Tetragonal ScPd2Au from first principles

ScPd2Au was built from ScPd2Cu (P4/mmm) by replacing Cu by Au.

r2SCAN: meta-GGA DFT (our DFT code), gave the structure
HSE06: hybrid DFT (our DFT code), relaxed for itself

Computing times, on virtual CPUs of a shared AMD EPYC server
Method | k-points | One run
r2SCAN (our DFT code) | 10×10×11 | 48 s on 1 CPU
MS2 (GPAW) | 10×10×11 | not given
HSE06 (our DFT code) | 8×8×9 | 38 s on 4 CPUs
One run is the wall time to compute the 4-atom cell from scratch, at fixed geometry with those k-points, plus any analysis of its bands, orbitals and charges, which differs between methods.

The plasma energy is the unscreened one, from the bands' slopes on the Fermi surface, which was sampled on a fine grid of its own, and not on the k-mesh. It is not the plasmon's energy, which is shifted by transitions between bands. Among metals that have been measured, Drude fits to optical data mostly come within 10% of such values for simple and noble metals. They are up to about 40% lower for transition metals and their compounds, and lower still for strongly correlated ones. The mean over directions is a root mean square. Spin-orbit coupling can matter with Au: in tests on metals with 5d elements, it lowered the plasma energy by 5% typically and 17% at most. The resistivity is only the part that phonons cause in a perfect, ordered crystal, by the Boltzmann equation with harmonic phonons and no thermal expansion. In tests, half of 74 compounds measured 1.1 to 2 times r2SCAN's value, or 1.2 to 2.1 times PBEsol's, in part from their defects. A quarter measured more, carbides often several times as much, and a few about a third less than was computed. Spin-orbit coupling is left out, and can matter with Au: in tests with Ta, W, Re, Ir and Pt, leaving it out put the resistivity 4 to 36% low. The mean over directions is the inverse of the mean conductivity, and is near a polycrystal's value. HSE06 tends to make a metal's bands too wide and its moments too large, so a GGA is often nearer to measurement.

Formation energy (eV/atom): r2SCAN gives −0.881, HSE06 gives −0.985
Volume per atom (Å³): r2SCAN gives 16.22, HSE06 gives 16.26
Resistivity from phonons at 300 K (mean over directions), in μΩ cm: r2SCAN gives 14.5
Drude plasma energy (mean over directions), in eV: r2SCAN gives 2.81

It has no band gap in r2SCAN. It has none in HSE06 either.

At 0 K, r2SCAN finds no imaginary vibration in a supercell of 144 atoms.

The crystal is tetragonal (P4/mmm). Its primitive cell in extended XYZ format, in Å:
4
Lattice="4.0811 0 0 0 4.0811 0 0 0 3.8965" pbc="T T T"
Sc 0 0 0
Au 2.041 2.041 0
Pd 0 2.041 1.948
Pd 2.041 0 1.948